Relaxed structures: Ba4GeTeIBr

The Te and Br atoms of Ba4GeTeIBr were arranged in different patterns on the sites that they share. All patterns used one cell of 16 atoms with 4 of these sites, and the atoms and the lattice relaxed.

Ba4GeTeIBr (P2/m), relaxed in HSE06 (VASP):
{"group": "P2/m", "cell": {"a": 8.542, "b": 4.938, "c": 8.657, "beta": 109.18}, "sites": [["Ba", "2m", 0.2213, 0, 0.7643], ["Ba", "2n", 0.217, 0.5, 0.2192], ["Br", "1e", 0.5, 0.5, 0], ["Ge", "1a", 0, 0, 0], ["I", "1g", 0.5, 0, 0.5], ["Te", "1f", 0, 0.5, 0.5]]}

Ba4GeTeIBr (P2/m), relaxed in PBEsol (VASP):
{"group": "P2/m", "cell": {"a": 8.309, "b": 4.819, "c": 8.53, "beta": 109.26}, "sites": [["Ba", "2m", 0.229, 0, 0.7643], ["Ba", "2n", 0.2239, 0.5, 0.224], ["Br", "1e", 0.5, 0.5, 0], ["Ge", "1a", 0, 0, 0], ["I", "1g", 0.5, 0, 0.5], ["Te", "1f", 0, 0.5, 0.5]]}

Ba4GeTeIBr (P2/m), relaxed in vdW-DF2 (VASP):
{"group": "P2/m", "cell": {"a": 8.675, "b": 5.044, "c": 8.86, "beta": 109.3}, "sites": [["Ba", "2m", 0.2233, 0, 0.7661], ["Ba", "2n", 0.2182, 0.5, 0.2192], ["Br", "1e", 0.5, 0.5, 0], ["Ge", "1a", 0, 0, 0], ["I", "1g", 0.5, 0, 0.5], ["Te", "1f", 0, 0.5, 0.5]]}

Ba4GeTeIBr (Imma), Imma order with 100% unlike pairs, relaxed in PBEsol (VASP):
{"group": "Imma", "cell": {"a": 9.591, "b": 13.772, "c": 9.787}, "sites": [["Ba", "4e", 0, 0.25, 0.5239], ["Ba", "4e", 0, 0.25, 0.9711], ["Ba", "8g", 0.25, 0.0184, 0.75], ["Br", "4a", 0, 0, 0], ["Ge", "4d", 0.25, 0.25, 0.75], ["I", "4c", 0.25, 0.25, 0.25], ["Te", "4b", 0, 0, 0.5]]}

Ba4GeTeIBr (Imma), Imma order with 100% unlike pairs, relaxed in r2SCAN (VASP):
{"group": "Imma", "cell": {"a": 9.826, "b": 14.041, "c": 9.957}, "sites": [["Ba", "4e", 0, 0.25, 0.5277], ["Ba", "4e", 0, 0.25, 0.9658], ["Ba", "8g", 0.25, 0.0218, 0.75], ["Br", "4a", 0, 0, 0], ["Ge", "4d", 0.25, 0.25, 0.75], ["I", "4c", 0.25, 0.25, 0.25], ["Te", "4b", 0, 0, 0.5]]}

Ba4GeTeIBr (Imma), Imma order with 100% unlike pairs, relaxed in vdW-DF2 (VASP):
{"group": "Imma", "cell": {"a": 10.024, "b": 14.347, "c": 10.178}, "sites": [["Ba", "4e", 0, 0.25, 0.5279], ["Ba", "4e", 0, 0.25, 0.9654], ["Ba", "8g", 0.25, 0.022, 0.75], ["Br", "4a", 0, 0, 0], ["Ge", "4d", 0.25, 0.25, 0.75], ["I", "4c", 0.25, 0.25, 0.25], ["Te", "4b", 0, 0, 0.5]]}

Ba4GeTeIBr (Imma), Imma order with 50% unlike pairs, relaxed in HSE06 (VASP):
{"group": "Imma", "cell": {"a": 9.83, "b": 10.021, "c": 14.025}, "sites": [["Ba", "8h", 0, 0.0324, 0.7515], ["Ba", "8i", 0.2428, 0.25, 0.9784], ["Br", "4b", 0, 0, 0.5], ["Ge", "4d", 0.25, 0.25, 0.75], ["I", "4c", 0.25, 0.25, 0.25], ["Te", "4a", 0, 0, 0]]}

Ba4GeTeIBr (Imma), Imma order with 50% unlike pairs, relaxed in PBEsol (VASP):
{"group": "Imma", "cell": {"a": 9.566, "b": 9.835, "c": 13.745}, "sites": [["Ba", "8h", 0, 0.0267, 0.7506], ["Ba", "8i", 0.2462, 0.25, 0.9819], ["Br", "4b", 0, 0, 0.5], ["Ge", "4d", 0.25, 0.25, 0.75], ["I", "4c", 0.25, 0.25, 0.25], ["Te", "4a", 0, 0, 0]]}

Ba4GeTeIBr (Imma), Imma order with 50% unlike pairs, relaxed in r2SCAN (VASP):
{"group": "Imma", "cell": {"a": 9.816, "b": 10.012, "c": 14.005}, "sites": [["Ba", "8h", 0, 0.0317, 0.751], ["Ba", "8i", 0.2442, 0.25, 0.9788], ["Br", "4b", 0, 0, 0.5], ["Ge", "4d", 0.25, 0.25, 0.75], ["I", "4c", 0.25, 0.25, 0.25], ["Te", "4a", 0, 0, 0]]}

Ba4GeTeIBr (Imma), Imma order with 50% unlike pairs, relaxed in vdW-DF2 (VASP):
{"group": "Imma", "cell": {"a": 9.994, "b": 10.242, "c": 14.313}, "sites": [["Ba", "8h", 0, 0.0314, 0.7489], ["Ba", "8i", 0.2447, 0.25, 0.5213], ["Br", "4a", 0, 0, 0], ["Ge", "4d", 0.25, 0.25, 0.75], ["I", "4c", 0.25, 0.25, 0.25], ["Te", "4b", 0, 0, 0.5]]}
